Relaxed structures: LiCd

Films of LiCd with (10-10) faces were cut to different thicknesses. Each has the bulk's composition, and bare surfaces. Indices refer to the conventional cell of the ordered crystal (R-3m). On the cubic axes of the simpler crystal in which Li and Cd aren't told apart, (10-10) is of the type {211}. The in-plane lattice was held at the bulk's, and all atoms relaxed.

The (10-10) surface of LiCd (R-3m), 3.5 Å film, relaxed in PBEsol (Quantum ESPRESSO):
8
Lattice="2.9997 0 0 0 14.3802 0 0 0 15.5984" pbc="T T F"
Li 1.5 11.687 6.612
Li 1.5 7.361 6.727
Cd 1.5 3.725 7.016
Cd 1.5 0.039 7.827
Cd 0 9.548 7.771
Cd 0 5.862 8.583
Li 0 2.226 8.871
Li 0 12.28 8.986

The (10-10) surface of LiCd (R-3m), 4.3 Å film, relaxed in PBEsol (Quantum ESPRESSO):
10
Lattice="2.9997 0 0 0 14.3802 0 0 0 16.4646" pbc="T T F"
Li 0 1.968 6.803
Cd 1.5 4.438 6.866
Li 1.5 11.989 6.869
Cd 0 9.466 7.013
Cd 1.5 0 8.232
Li 1.5 7.19 8.232
Cd 0 4.914 9.452
Li 1.5 2.391 9.596
Cd 1.5 9.942 9.598
Li 0 12.412 9.662

The (10-10) surface of LiCd (R-3m), 5.2 Å film, relaxed in PBEsol (Quantum ESPRESSO):
12
Lattice="2.9997 0 0 0 14.3802 0 0 0 17.3307" pbc="T T F"
Cd 1.5 4.24 6.564
Li 1.5 12.075 6.559
Li 0 1.957 7.298
Cd 0 9.841 7.365
Li 1.5 7.264 7.802
Cd 1.5 14.126 8.356
Cd 0 5.048 8.974
Li 0 11.91 9.529
Li 1.5 2.836 10.033
Cd 1.5 9.333 9.966
Cd 0 0.553 10.767
Li 0 7.099 10.771

The (10-10) surface of LiCd (R-3m), 6.1 Å film, relaxed in PBEsol (Quantum ESPRESSO):
14
Lattice="2.9997 0 0 0 14.3802 0 0 0 18.1969" pbc="T T F"
Li 1.5 12.014 6.513
Cd 1.5 4.716 6.56
Li 0 2.283 7.09
Cd 0 9.674 7.327
Cd 1.5 0.004 8.111
Li 1.5 7.245 8.273
Cd 0 4.793 9.098
Li 0 11.984 9.098
Li 1.5 2.342 9.924
Cd 1.5 9.583 10.086
Cd 0 14.293 10.87
Li 0 7.304 11.107
Cd 1.5 4.87 11.637
Li 1.5 11.953 11.683
